Relaxed structures: TiMo2VSi4

In TiMo2VSi4, every Ti atom was replaced by Zr, Nb or Ta. Each began in the structure of TiMo2VSi4, and the atoms and the lattice relaxed within its symmetry.

TiMo2VSi4 (Pmm2), relaxed in r2SCAN:
{"group": "Pmm2", "cell": {"a": 3.078, "b": 7.834, "c": 4.681}, "sites": [["Mo", "1c", 0.5, 0, 0.4805], ["Mo", "1d", 0.5, 0.5, 0.4799], ["Si", "2g", 0, 0.2493, 0.6224], ["Si", "2h", 0.5, 0.2419, 0.1178], ["Ti", "1b", 0, 0.5, 0.9857], ["V", "1a", 0, 0, 0.9795]]}

TiMo2VSi4 (Pmm2), relaxed in PBEsol:
{"group": "Pmm2", "cell": {"a": 3.033, "b": 7.832, "c": 4.692}, "sites": [["Mo", "1c", 0.5, 0, 0.4786], ["Mo", "1d", 0.5, 0.5, 0.4778], ["Si", "2g", 0, 0.2493, 0.6247], ["Si", "2h", 0.5, 0.2425, 0.1204], ["Ti", "1b", 0, 0.5, 0.9829], ["V", "1a", 0, 0, 0.9766]]}

ZrMo2VSi4 (Pmm2), unstable to distortion according to a learned potential, relaxed in r2SCAN:
{"group": "Pmm2", "cell": {"a": 3.163, "b": 7.924, "c": 4.798}, "sites": [["Mo", "1c", 0.5, 0, 0.4887], ["Mo", "1d", 0.5, 0.5, 0.4838], ["Si", "2g", 0, 0.2467, 0.6053], ["Si", "2h", 0.5, 0.2303, 0.1281], ["V", "1a", 0, 0, 0.9775], ["Zr", "1b", 0, 0.5, 0.9893]]}

ZrMo2VSi4 (Pmm2), unstable to distortion according to a learned potential, relaxed in PBEsol:
{"group": "Pmm2", "cell": {"a": 3.109, "b": 7.929, "c": 4.798}, "sites": [["Mo", "1c", 0.5, 0, 0.4855], ["Mo", "1d", 0.5, 0.5, 0.4821], ["Si", "2g", 0, 0.2466, 0.6102], ["Si", "2h", 0.5, 0.2314, 0.1287], ["V", "1a", 0, 0, 0.9737], ["Zr", "1b", 0, 0.5, 0.9869]]}

NbMo2VSi4 (Pmm2), relaxed in PBEsol:
{"group": "Pmm2", "cell": {"a": 3.036, "b": 7.63, "c": 4.969}, "sites": [["Mo", "1c", 0.5, 0, 0.4743], ["Mo", "1d", 0.5, 0.5, 0.4724], ["Nb", "1b", 0, 0.5, 0.9746], ["Si", "2g", 0, 0.2461, 0.6277], ["Si", "2h", 0.5, 0.2395, 0.1292], ["V", "1a", 0, 0, 0.971]]}

TaMo2VSi4 (Pmm2), relaxed in PBEsol:
{"group": "Pmm2", "cell": {"a": 3.04, "b": 7.641, "c": 4.943}, "sites": [["Mo", "1c", 0.5, 0, 0.4749], ["Mo", "1d", 0.5, 0.5, 0.4732], ["Si", "2g", 0, 0.2454, 0.6267], ["Si", "2h", 0.5, 0.2387, 0.1292], ["Ta", "1b", 0, 0.5, 0.9748], ["V", "1a", 0, 0, 0.9713]]}
